Relaxed structures: MnGe

Films of MnGe with (001) faces were cut to different thicknesses. Each has the bulk's composition, and bare surfaces. The in-plane lattice was held at the bulk's, and all atoms relaxed.

The (001) surface of MnGe (P213), 4.8 Å film, spin-polarized, relaxed in PBE (GPAW):
8
Lattice="4.759 0 0 0 4.759 0 0 0 16.4575" pbc="T T F"
Ge 3.057 0.692 6.675
Ge 1.703 3.072 6.676
Mn 0.636 0.806 7.407
Mn 4.123 3.186 7.406
Mn 3.016 1.573 9.05
Mn 1.743 3.953 9.052
Ge 0.677 1.687 9.783
Ge 4.082 4.066 9.782
